Relaxed structures: ZrV2

Biaxial strain was applied to ZrV2 in the (001) plane. Positive strain is tensile. The atoms and the rest of the lattice relaxed, so that the only stress is the imposed one.

ZrV2 (Fd-3m), -2.4% biaxial strain in the (001) plane, relaxed in LDA (VASP):
{"group": "I4_1/amd", "origin": 2, "cell": {"a": 4.958, "c": 7.471}, "sites": [["V", "8c", 0, 0, 0], ["Zr", "4b", 0, 0.25, 0.375]]}

ZrV2 (Fd-3m), -1.2% biaxial strain in the (001) plane, relaxed in LDA (VASP):
{"group": "I4_1/amd", "origin": 2, "cell": {"a": 5.019, "c": 7.322}, "sites": [["V", "8c", 0, 0, 0], ["Zr", "4b", 0, 0.25, 0.375]]}

ZrV2 (Fd-3m), +1.2% biaxial strain in the (001) plane, relaxed in r2SCAN (our DFT code):
{"group": "I4_1/amd", "origin": 2, "cell": {"a": 5.246, "c": 7.178}, "sites": [["V", "8c", 0, 0, 0], ["Zr", "4b", 0, 0.25, 0.375]]}

ZrV2 (Fd-3m), +1.2% biaxial strain in the (001) plane, relaxed in PBEsol (our DFT code):
{"group": "I4_1/amd", "origin": 2, "cell": {"a": 5.192, "c": 7.126}, "sites": [["V", "8c", 0, 0, 0], ["Zr", "4b", 0, 0.25, 0.375]]}

ZrV2 (Fd-3m), +1.2% biaxial strain in the (001) plane, relaxed in LDA (VASP):
{"group": "I4_1/amd", "origin": 2, "cell": {"a": 5.141, "c": 7.061}, "sites": [["V", "8c", 0, 0, 0], ["Zr", "4b", 0, 0.25, 0.375]]}

ZrV2 (Fd-3m), +1.2% biaxial strain in the (001) plane, relaxed in AM05 (SIESTA):
{"group": "I4_1/amd", "origin": 2, "cell": {"a": 5.207, "c": 7.145}, "sites": [["V", "8c", 0, 0, 0], ["Zr", "4b", 0, 0.25, 0.375]]}

ZrV2 (Fd-3m), +2.4% biaxial strain in the (001) plane, relaxed in r2SCAN (our DFT code):
{"group": "I4_1/amd", "origin": 2, "cell": {"a": 5.308, "c": 7.046}, "sites": [["V", "8c", 0, 0, 0], ["Zr", "4b", 0, 0.25, 0.375]]}

ZrV2 (Fd-3m), +2.4% biaxial strain in the (001) plane, relaxed in PBEsol (our DFT code):
{"group": "I4_1/amd", "origin": 2, "cell": {"a": 5.253, "c": 7.008}, "sites": [["V", "8c", 0, 0, 0], ["Zr", "4b", 0, 0.25, 0.375]]}

ZrV2 (Fd-3m), +2.4% biaxial strain in the (001) plane, relaxed in LDA (VASP):
{"group": "I4_1/amd", "origin": 2, "cell": {"a": 5.202, "c": 6.947}, "sites": [["V", "8c", 0, 0, 0], ["Zr", "4b", 0, 0.25, 0.375]]}

ZrV2 (Fd-3m), +2.4% biaxial strain in the (001) plane, relaxed in AM05 (SIESTA):
{"group": "I4_1/amd", "origin": 2, "cell": {"a": 5.268, "c": 7.027}, "sites": [["V", "8c", 0, 0, 0], ["Zr", "4b", 0, 0.25, 0.375]]}

ZrV2 (Fd-3m), +2.4% biaxial strain in the (001) plane, other dimensions held, relaxed in r2SCAN (our DFT code):
{"group": "I4_1/amd", "origin": 2, "cell": {"a": 5.308, "c": 7.331}, "sites": [["V", "8c", 0, 0, 0], ["Zr", "4b", 0, 0.25, 0.375]]}

ZrV2 (Fd-3m), +2.4% biaxial strain in the (001) plane, other dimensions held, relaxed in PBEsol (our DFT code):
{"group": "I4_1/amd", "origin": 2, "cell": {"a": 5.253, "c": 7.255}, "sites": [["V", "8c", 0, 0, 0], ["Zr", "4b", 0, 0.25, 0.375]]}

ZrV2 (Fd-3m), +2.4% biaxial strain in the (001) plane, other dimensions held, relaxed in LDA (VASP):
{"group": "I4_1/amd", "origin": 2, "cell": {"a": 5.202, "c": 7.185}, "sites": [["V", "8c", 0, 0, 0], ["Zr", "4b", 0, 0.25, 0.375]]}

ZrV2 (Fd-3m), +2.4% biaxial strain in the (001) plane, other dimensions held, relaxed in AM05 (SIESTA):
{"group": "I4_1/amd", "origin": 2, "cell": {"a": 5.268, "c": 7.276}, "sites": [["V", "8c", 0, 0, 0], ["Zr", "4b", 0, 0.25, 0.375]]}
